Crystal record: CeFeIrP2 (I-4m2)

CeFeIrP2 was built from CeFeCoP2 (I-4m2; itself made from CeCo2P2 by substitution) by replacing Co by Ir.

How was it computed?
VASP relaxed the cell in PBE, with PBE PAW potentials (P, Fe, Ce, Ir), a 500 eV cutoff, Gaussian smearing of 0.1 eV. That geometry also served for r2SCAN (GPAW). A copy was also relaxed with the machine-learned potential PET-OMat-S and LDA (GPAW).

Computing times, on virtual CPUs of a shared server
Method | k-points | One run
PBE (VASP) | 10×10×10 | not given
LDA (GPAW) | 10×10×10 | 8.7 min on 6 CPUs
r2SCAN (GPAW) | 10×10×10 | 14 min on 8 CPUs
PET-OMat-S | n/a | under 1 s on 1 CPU
One run is the wall time to compute the 5-atom cell from scratch, at fixed geometry with those k-points, plus any analysis of its bands, orbitals and charges, which differs between methods.

The density of states is a broadened average over interpolated bands, and can be 20% or more from the value at the Fermi level itself. The orbitals' densities at the program's own Fermi level add up to more than the PBE density of states. Two such values in three are over 10% too low, and some by half. The properties listed below are for a state with no moment on Fe. The formation energy's elemental references include orthorhombic P.

Where are the atoms?
The crystal is tetragonal (I-4m2). Its primitive cell in JSON:
{"lattice_angstrom": [[0.0, -3.8784, 0.0], [-3.8784, 0.0, 0.0], [1.9392, -1.9392, -5.3233]], "species": ["P", "P", "Fe", "Ir", "Ce"], "fractional": [[0.633, 0.367, 0.7341], [0.367, 0.633, 0.2659], [0.25, 0.25, 0.5], [0.75, 0.75, 0.5], [0.0, 0.0, 0.0]]}

What does the calculation predict?
Formation energy (eV/atom): PBE gives −0.943, PET-OMat-S gives −0.947, LDA gives −1.019
Volume per atom (Å³): PBE gives 16.01, PET-OMat-S gives 15.52, LDA gives 14.70
Bulk modulus (GPa): PET-OMat-S gives 99
Density of states at E_F (states/eV per atom): PBE gives 1.25, r2SCAN gives 1.10, LDA gives 1.01

It has no band gap in PBE, and the states at the Fermi level are mainly Ce f.

What is known of its stability?
At 0 K, PET-OMat-S finds no imaginary vibration in a supercell of 40 atoms.